Relaxed structures: WRuO4

Films of WRuO4 with (100) faces were cut to different thicknesses. Each has the bulk's composition, and bare surfaces. Indices refer to the conventional cell of the ordered crystal (Cmmm). On the tetragonal axes of the simpler crystal in which Ru and W aren't told apart, (100) is of the type {110}. The in-plane lattice was held at the bulk's, and all atoms relaxed.

The (100) surface of WRuO4 (Cmmm), 6.8 Å film, relaxed in r2SCAN (VASP):
12
Lattice="2.8248 0 0 0 6.8593 0 0 0 19.303" pbc="T T F"
O 0 0 6.307
Ru 1.412 0 7.566
O 1.412 2.092 7.744
O 1.412 4.767 7.744
W 0 3.43 8.256
O 0 0 9.263
O 0 3.43 10.04
W 0 0 11.047
O 1.412 1.337 11.559
O 1.412 5.522 11.559
Ru 1.412 3.43 11.737
O 0 3.43 12.996

The (100) surface of WRuO4 (Cmmm), 10.2 Å film, relaxed in r2SCAN (VASP):
18
Lattice="2.8248 0 0 0 6.8593 0 0 0 22.6891" pbc="T T F"
O 0 0 6.47
O 1.412 2.091 7.665
O 1.412 4.769 7.665
Ru 1.412 0 7.758
W 0 3.43 8.105
O 0 0 9.415
O 0 3.43 9.896
W 0 0 11.345
O 1.412 1.41 11.345
Ru 1.412 3.43 11.345
O 1.412 5.449 11.345
O 0 3.43 12.793
O 0 0 13.274
W 0 3.43 14.584
Ru 1.412 0 14.931
O 1.412 2.091 15.024
O 1.412 4.769 15.024
O 0 0 16.219

The (100) surface of WRuO4 (Cmmm), 10.2 Å film, relaxed in PBEsol (Quantum ESPRESSO):
18
Lattice="2.775 0 0 0 6.8503 0 0 0 22.6891" pbc="T T F"
O 0 0 6.458
O 1.387 2.067 7.667
O 1.387 4.784 7.667
Ru 1.387 0 7.756
W 0 3.425 8.103
O 0 0 9.407
O 0 3.425 9.904
W 0 0 11.345
O 1.387 1.43 11.345
Ru 1.387 3.425 11.345
O 1.387 5.42 11.345
O 0 3.425 12.785
O 0 0 13.282
W 0 3.425 14.586
Ru 1.387 0 14.933
O 1.387 2.067 15.022
O 1.387 4.784 15.022
O 0 0 16.231

The (100) surface of WRuO4 (Cmmm), 13.5 Å film, relaxed in r2SCAN (VASP):
24
Lattice="2.8248 0 0 0 6.8593 0 0 0 26.0751" pbc="T T F"
O 0 0 6.345
Ru 1.412 0 7.618
O 1.412 2.094 7.698
O 1.412 4.766 7.698
W 0 3.43 8.186
O 0 0 9.297
O 0 3.43 9.975
W 0 0 11.144
O 1.412 1.407 11.32
O 1.412 5.452 11.32
Ru 1.412 3.43 11.539
O 0 3.43 12.913
O 0 0 13.162
Ru 1.412 0 14.536
O 1.412 2.023 14.755
O 1.412 4.836 14.755
W 0 3.43 14.931
O 0 0 16.1
O 0 3.43 16.778
W 0 0 17.889
O 1.412 1.336 18.377
O 1.412 5.523 18.377
Ru 1.412 3.43 18.457
O 0 3.43 19.73
